Crystal record: In7PN4Sb2 (R3m)

In7PN4Sb2 was built from In7PAs4Sb2 (R3m; itself made from InAs by substitution) by replacing As by N.

How was it computed?
Our DFT code relaxed the cell in PBEsol, with our DFT code's soft PAW datasets, plane waves to 420 eV, Gaussian smearing of 0.1 eV. A copy was also relaxed with the hybrid HSE06 (our DFT code).

Computing times, on virtual CPUs of a shared AMD EPYC server
Method | k-points | One run
PBEsol (our DFT code) | 8×8×8 | 1.9 min on 2 CPUs
r2SCAN (VASP) | 8×8×8 | not given
HSE12s (our DFT code) | 5×5×5 | 78 s on 8 CPUs
HSE06 (our DFT code) | 8×8×8 | 2.4 min on 16 CPUs
One run is the wall time to compute the 14-atom cell from scratch, at fixed geometry with those k-points, plus any analysis of its bands, orbitals and charges, which differs between methods.

An atom moved by 1.4 Å as the cell relaxed, so its bonds may not be those that it was built with. The cell's proportions changed by 26% as it relaxed. A machine-learned potential finds that this structure, once disturbed, distorts and gains at least 32 meV per atom. The formation energy's elemental references include orthorhombic P. HSE06 tends to make a metal's bands too wide and its moments too large, so a GGA is often nearer to measurement. The density of states is a broadened average over interpolated bands, and can be 20% or more from the value at the Fermi level itself.

What does the calculation predict?
Method | Formation energy (eV/atom) | Volume per atom (Å³) | Density of states within 0.4 eV of E_F (states/eV per atom)
PBEsol | 0.143 | 20.78 | 0.25
HSE06 | 0.193 | 21.19 | 0.21

It has no band gap in PBEsol, and the states at the Fermi level are mainly Sb p and In p. It has none in HSE06 either.

What is known of its stability?
At 0 K, the machine-learned potential SevenNet-l3i5 finds a vibration that is very soft or unstable. In PBEsol it is unstable against its elements.

Where are the atoms?
The crystal is trigonal (R3m). Its primitive cell in POSCAR format:
In7PN4Sb2
1.0
0 1.799 -3.116
0 -3.598 0
-25.9509 0 2.0773
P N In Sb
1 4 7 2
Direct
0.4326 0.7163 0.1489
0.0113 0.0056 0.0169
0.6045 0.3023 0.9068
0.2553 0.1276 0.3829
0.8489 0.4244 0.2733
0.6597 0.3298 0.9895
0.2525 0.6263 0.8788
0.7794 0.8897 0.6691
0.3108 0.1554 0.4663
0.9047 0.4524 0.3571
0.4983 0.7492 0.2475
0.0659 0.033 0.0989
0.1788 0.5894 0.7682
0.6973 0.8486 0.5459